Relaxed structures: BaZnBiH

Superlattices of BaZnBiH and CaZnBiH were built with (10-10) interfaces. Each has n planes of Ba and then n of Ca, and n was varied. Indices refer to the conventional cell of the ordered crystal (P3m1). Each stands free: its atoms and lattice relaxed, so the two kinds of layer share one in-plane lattice. The two pure crystals are given unstrained, in the same structure.

BaZnBiH (P3m1), relaxed in HSE06 (VASP):
{"group": "P3m1", "cell": {"a": 4.653, "c": 5.276}, "sites": [["Ba", "1a", 0, 0, 0.9894], ["Bi", "1c", "2/3", "1/3", 0.5281], ["H", "1b", "1/3", "2/3", 0.0706], ["Zn", "1b", "1/3", "2/3", 0.3965]]}

BaCaZn2Bi2H2 (Pm), 1 + 1 superlattice, relaxed in PBEsol (VASP):
{"group": "Pm", "cell": {"a": 4.995, "b": 4.508, "c": 7.766, "beta": 90.58}, "sites": [["Ba", "1b", 0.0062, 0.5, 0.4981], ["Bi", "1a", 0.4704, 0, 0.6765], ["Bi", "1b", 0.4356, 0.5, 0.1568], ["Ca", "1a", 0.9922, 0, 0.0029], ["H", "1a", 0.93, 0, 0.3122], ["H", "1b", 0.9711, 0.5, 0.852], ["Zn", "1a", 0.5894, 0, 0.3284], ["Zn", "1b", 0.6361, 0.5, 0.8397]]}

BaCaZn2Bi2H2 (Pm), 1 + 1 superlattice, relaxed in r2SCAN (VASP):
{"group": "Pm", "cell": {"a": 5.128, "b": 4.539, "c": 7.828, "beta": 90.62}, "sites": [["Ba", "1b", 0.009, 0.5, 0.4993], ["Bi", "1a", 0.4781, 0, 0.6753], ["Bi", "1b", 0.4375, 0.5, 0.158], ["Ca", "1a", 0, 0, 0.0018], ["H", "1a", 0.9222, 0, 0.3094], ["H", "1b", 0.9589, 0.5, 0.8543], ["Zn", "1a", 0.5923, 0, 0.3266], ["Zn", "1b", 0.633, 0.5, 0.842]]}

BaCaZn2Bi2H2 (Pm), 2 + 2 superlattice, relaxed in HSE06 (VASP):
{"group": "Pm", "cell": {"a": 5.114, "b": 4.57, "c": 15.659, "beta": 90.27}, "sites": [["Ba", "1a", 0.0202, 0, 0.5055], ["Ba", "1b", 0.9972, 0.5, 0.245], ["Bi", "1a", 0.441, 0, 0.8391], ["Bi", "1a", 0.4687, 0, 0.3309], ["Bi", "1b", 0.4348, 0.5, 0.0729], ["Bi", "1b", 0.4839, 0.5, 0.5936], ["Ca", "1a", 0.9858, 0, 0.9961], ["Ca", "1b", 0.0227, 0.5, 0.7531], ["H", "1a", 0.9192, 0, 0.1496], ["H", "1a", 0.962, 0, 0.6838], ["H", "1b", 0.935, 0.5, 0.4191], ["H", "1b", 0.9555, 0.5, 0.9101], ["Zn", "1a", 0.5825, 0, 0.1571], ["Zn", "1a", 0.6287, 0, 0.6786], ["Zn", "1b", 0.5996, 0.5, 0.4196], ["Zn", "1b", 0.625, 0.5, 0.9123]]}

BaCaZn2Bi2H2 (Pm), 2 + 2 superlattice, relaxed in PBEsol (VASP):
{"group": "Pm", "cell": {"a": 4.98, "b": 4.522, "c": 15.503, "beta": 90.26}, "sites": [["Ba", "1a", 0.0165, 0, 0.5052], ["Ba", "1b", 0.9927, 0.5, 0.2449], ["Bi", "1a", 0.4387, 0, 0.839], ["Bi", "1a", 0.4632, 0, 0.331], ["Bi", "1b", 0.4309, 0.5, 0.0721], ["Bi", "1b", 0.4793, 0.5, 0.594], ["Ca", "1a", 0.9774, 0, 0.9967], ["Ca", "1b", 0.0138, 0.5, 0.7529], ["H", "1a", 0.924, 0, 0.1506], ["H", "1a", 0.9714, 0, 0.683], ["H", "1b", 0.9394, 0.5, 0.4185], ["H", "1b", 0.9683, 0.5, 0.9111], ["Zn", "1a", 0.5819, 0, 0.1574], ["Zn", "1a", 0.6333, 0, 0.6782], ["Zn", "1b", 0.5985, 0.5, 0.42], ["Zn", "1b", 0.633, 0.5, 0.912]]}

BaCaZn2Bi2H2 (Pm), 2 + 2 superlattice, relaxed in r2SCAN (VASP):
{"group": "Pm", "cell": {"a": 5.111, "b": 4.557, "c": 15.627, "beta": 90.27}, "sites": [["Ba", "1a", 0.0213, 0, 0.5057], ["Ba", "1b", 0.9973, 0.5, 0.2449], ["Bi", "1a", 0.4415, 0, 0.839], ["Bi", "1a", 0.47, 0, 0.3309], ["Bi", "1b", 0.4345, 0.5, 0.0724], ["Bi", "1b", 0.4849, 0.5, 0.5941], ["Ca", "1a", 0.9827, 0, 0.9958], ["Ca", "1b", 0.0194, 0.5, 0.7533], ["H", "1a", 0.9161, 0, 0.149], ["H", "1a", 0.9601, 0, 0.6846], ["H", "1b", 0.9331, 0.5, 0.4192], ["H", "1b", 0.954, 0.5, 0.9103], ["Zn", "1a", 0.5845, 0, 0.1566], ["Zn", "1a", 0.6316, 0, 0.6788], ["Zn", "1b", 0.6026, 0.5, 0.4198], ["Zn", "1b", 0.6281, 0.5, 0.9122]]}

CaZnBiH (P3m1), relaxed in PBEsol (VASP):
{"group": "P3m1", "cell": {"a": 4.392, "c": 4.796}, "sites": [["Bi", "1c", "2/3", "1/3", 0.5633], ["Ca", "1a", 0, 0, 0.0106], ["H", "1b", "1/3", "2/3", 0.0309], ["Zn", "1b", "1/3", "2/3", 0.3798]]}
